Relaxed structures: AlScN2

Biaxial strain was applied to AlScN2 in the (100) plane. Positive strain is tensile. Indices refer to the conventional cell of the ordered crystal (C2/m). On the cubic axes of the simpler crystal in which Sc and Al aren't told apart, (100) is of the type {111}. The atoms and the rest of the lattice relaxed, so that the only stress is the imposed one.

AlScN2 (C2/m), relaxed in r2SCAN-L (VASP):
{"group": "C2/m", "cell": {"a": 15.747, "b": 3.032, "c": 5.284, "beta": 109.11}, "sites": [["Al", "2d", 0, 0.5, 0.5], ["Al", "4i", 0.1682, 0.5, 0.3368], ["N", "4i", 0.082, 0, 0.4189], ["N", "4i", 0.0846, 0.5, 0.9145], ["N", "4i", 0.2453, 0, 0.2702], ["Sc", "2a", 0, 0, 0], ["Sc", "4i", 0.1673, 0, 0.8261]]}

AlScN2 (C2/m), -3% biaxial strain in the (100) plane, relaxed in r2SCAN (our DFT code):
{"group": "C2/m", "cell": {"a": 15.85, "b": 2.942, "c": 5.128, "beta": 108.41}, "sites": [["Al", "2d", 0, 0.5, 0.5], ["Al", "4i", 0.167, 0.5, 0.3332], ["N", "4i", 0.082, 0, 0.4186], ["N", "4i", 0.0846, 0.5, 0.9153], ["N", "4i", 0.2449, 0, 0.268], ["Sc", "2a", 0, 0, 0], ["Sc", "4i", 0.1679, 0, 0.8273]]}

AlScN2 (C2/m), -3% biaxial strain in the (100) plane, relaxed in PBEsol (our DFT code):
{"group": "C2/m", "cell": {"a": 15.812, "b": 2.933, "c": 5.107, "beta": 108.28}, "sites": [["Al", "2d", 0, 0.5, 0.5], ["Al", "4i", 0.1664, 0.5, 0.3321], ["N", "4i", 0.0821, 0, 0.4183], ["N", "4i", 0.0846, 0.5, 0.9151], ["N", "4i", 0.2451, 0, 0.2669], ["Sc", "2a", 0, 0, 0], ["Sc", "4i", 0.1682, 0, 0.8273]]}

AlScN2 (C2/m), -3% biaxial strain in the (100) plane, relaxed in r2SCAN-L (VASP):
{"group": "C2/m", "cell": {"a": 15.847, "b": 2.941, "c": 5.126, "beta": 108.34}, "sites": [["Al", "2d", 0, 0.5, 0.5], ["Al", "4i", 0.1668, 0.5, 0.3326], ["N", "4i", 0.0819, 0, 0.4186], ["N", "4i", 0.0848, 0.5, 0.9155], ["N", "4i", 0.2446, 0, 0.2686], ["Sc", "2a", 0, 0, 0], ["Sc", "4i", 0.1682, 0, 0.8271]]}

AlScN2 (C2/m), -1.5% biaxial strain in the (100) plane, relaxed in r2SCAN (our DFT code):
{"group": "C2/m", "cell": {"a": 15.804, "b": 2.987, "c": 5.207, "beta": 108.79}, "sites": [["Al", "2d", 0, 0.5, 0.5], ["Al", "4i", 0.1678, 0.5, 0.335], ["N", "4i", 0.082, 0, 0.4188], ["N", "4i", 0.0846, 0.5, 0.915], ["N", "4i", 0.2452, 0, 0.2688], ["Sc", "2a", 0, 0, 0], ["Sc", "4i", 0.1675, 0, 0.8267]]}

AlScN2 (C2/m), -1.5% biaxial strain in the (100) plane, relaxed in PBEsol (our DFT code):
{"group": "C2/m", "cell": {"a": 15.759, "b": 2.979, "c": 5.186, "beta": 108.68}, "sites": [["Al", "2d", 0, 0.5, 0.5], ["Al", "4i", 0.1671, 0.5, 0.3337], ["N", "4i", 0.0821, 0, 0.4185], ["N", "4i", 0.0846, 0.5, 0.9153], ["N", "4i", 0.2455, 0, 0.2675], ["Sc", "2a", 0, 0, 0], ["Sc", "4i", 0.1678, 0, 0.8267]]}

AlScN2 (C2/m), -1.5% biaxial strain in the (100) plane, relaxed in r2SCAN-L (VASP):
{"group": "C2/m", "cell": {"a": 15.796, "b": 2.986, "c": 5.205, "beta": 108.73}, "sites": [["Al", "2d", 0, 0.5, 0.5], ["Al", "4i", 0.1675, 0.5, 0.3348], ["N", "4i", 0.0819, 0, 0.4189], ["N", "4i", 0.0847, 0.5, 0.9153], ["N", "4i", 0.245, 0, 0.2694], ["Sc", "2a", 0, 0, 0], ["Sc", "4i", 0.1677, 0, 0.8267]]}

AlScN2 (C2/m), +1.5% biaxial strain in the (100) plane, relaxed in r2SCAN (our DFT code):
{"group": "C2/m", "cell": {"a": 15.714, "b": 3.078, "c": 5.366, "beta": 109.51}, "sites": [["Al", "2d", 0, 0.5, 0.5], ["Al", "4i", 0.1693, 0.5, 0.3395], ["N", "4i", 0.0822, 0, 0.4189], ["N", "4i", 0.0842, 0.5, 0.9126], ["N", "4i", 0.2458, 0, 0.2705], ["Sc", "2a", 0, 0, 0], ["Sc", "4i", 0.1666, 0, 0.825]]}

AlScN2 (C2/m), +1.5% biaxial strain in the (100) plane, relaxed in PBEsol (our DFT code):
{"group": "C2/m", "cell": {"a": 15.655, "b": 3.069, "c": 5.344, "beta": 109.42}, "sites": [["Al", "2d", 0, 0.5, 0.5], ["Al", "4i", 0.1685, 0.5, 0.3374], ["N", "4i", 0.0822, 0, 0.4186], ["N", "4i", 0.0844, 0.5, 0.9137], ["N", "4i", 0.246, 0, 0.269], ["Sc", "2a", 0, 0, 0], ["Sc", "4i", 0.167, 0, 0.8249]]}

AlScN2 (C2/m), +1.5% biaxial strain in the (100) plane, relaxed in r2SCAN-L (VASP):
{"group": "C2/m", "cell": {"a": 15.7, "b": 3.077, "c": 5.364, "beta": 109.48}, "sites": [["Al", "2d", 0, 0.5, 0.5], ["Al", "4i", 0.169, 0.5, 0.3393], ["N", "4i", 0.0821, 0, 0.4189], ["N", "4i", 0.0843, 0.5, 0.9127], ["N", "4i", 0.2455, 0, 0.2711], ["Sc", "2a", 0, 0, 0], ["Sc", "4i", 0.1668, 0, 0.8251]]}

AlScN2 (C2/m), +3% biaxial strain in the (100) plane, relaxed in r2SCAN (our DFT code):
{"group": "C2/m", "cell": {"a": 15.663, "b": 3.124, "c": 5.445, "beta": 109.79}, "sites": [["Al", "2d", 0, 0.5, 0.5], ["Al", "4i", 0.1701, 0.5, 0.344], ["N", "4i", 0.0829, 0, 0.4184], ["N", "4i", 0.0832, 0.5, 0.9071], ["N", "4i", 0.2457, 0, 0.2711], ["Sc", "2a", 0, 0, 0], ["Sc", "4i", 0.1661, 0, 0.824]]}

AlScN2 (C2/m), +3% biaxial strain in the (100) plane, relaxed in PBEsol (our DFT code):
{"group": "C2/m", "cell": {"a": 15.6, "b": 3.115, "c": 5.423, "beta": 109.76}, "sites": [["Al", "2d", 0, 0.5, 0.5], ["Al", "4i", 0.1692, 0.5, 0.3397], ["N", "4i", 0.0823, 0, 0.4185], ["N", "4i", 0.0841, 0.5, 0.9117], ["N", "4i", 0.2462, 0, 0.2698], ["Sc", "2a", 0, 0, 0], ["Sc", "4i", 0.1665, 0, 0.8236]]}

AlScN2 (C2/m), +3% biaxial strain in the (100) plane, relaxed in r2SCAN-L (VASP):
{"group": "C2/m", "cell": {"a": 15.646, "b": 3.123, "c": 5.443, "beta": 109.76}, "sites": [["Al", "2d", 0, 0.5, 0.5], ["Al", "4i", 0.17, 0.5, 0.344], ["N", "4i", 0.083, 0.5, 0.9058], ["N", "4i", 0.0831, 0, 0.4181], ["N", "4i", 0.2454, 0, 0.2713], ["Sc", "2a", 0, 0, 0], ["Sc", "4i", 0.1662, 0, 0.8239]]}

AlScN2 (C2/m), +3% biaxial strain in the (100) plane, other dimensions held, relaxed in r2SCAN (our DFT code):
{"group": "C2/m", "cell": {"a": 15.81, "b": 3.124, "c": 5.445, "beta": 109.69}, "sites": [["Al", "2d", 0, 0.5, 0.5], ["Al", "4i", 0.1704, 0.5, 0.3453], ["N", "4i", 0.0826, 0.5, 0.9042], ["N", "4i", 0.0835, 0, 0.4179], ["N", "4i", 0.2456, 0, 0.2704], ["Sc", "2a", 0, 0, 0], ["Sc", "4i", 0.1658, 0, 0.8244]]}

AlScN2 (C2/m), +3% biaxial strain in the (100) plane, other dimensions held, relaxed in PBEsol (our DFT code):
{"group": "C2/m", "cell": {"a": 15.758, "b": 3.115, "c": 5.423, "beta": 109.58}, "sites": [["Al", "2d", 0, 0.5, 0.5], ["Al", "4i", 0.1694, 0.5, 0.3396], ["N", "4i", 0.0823, 0, 0.4186], ["N", "4i", 0.084, 0.5, 0.9118], ["N", "4i", 0.2462, 0, 0.2695], ["Sc", "2a", 0, 0, 0], ["Sc", "4i", 0.1663, 0, 0.8238]]}

AlScN2 (C2/m), +3% biaxial strain in the (100) plane, other dimensions held, relaxed in r2SCAN-L (VASP):
{"group": "C2/m", "cell": {"a": 15.799, "b": 3.123, "c": 5.443, "beta": 109.64}, "sites": [["Al", "2d", 0, 0.5, 0.5], ["Al", "4i", 0.1704, 0.5, 0.3466], ["N", "4i", 0.0819, 0.5, 0.9005], ["N", "4i", 0.0841, 0, 0.4171], ["N", "4i", 0.2452, 0, 0.2702], ["Sc", "2a", 0, 0, 0], ["Sc", "4i", 0.1659, 0, 0.8244]]}
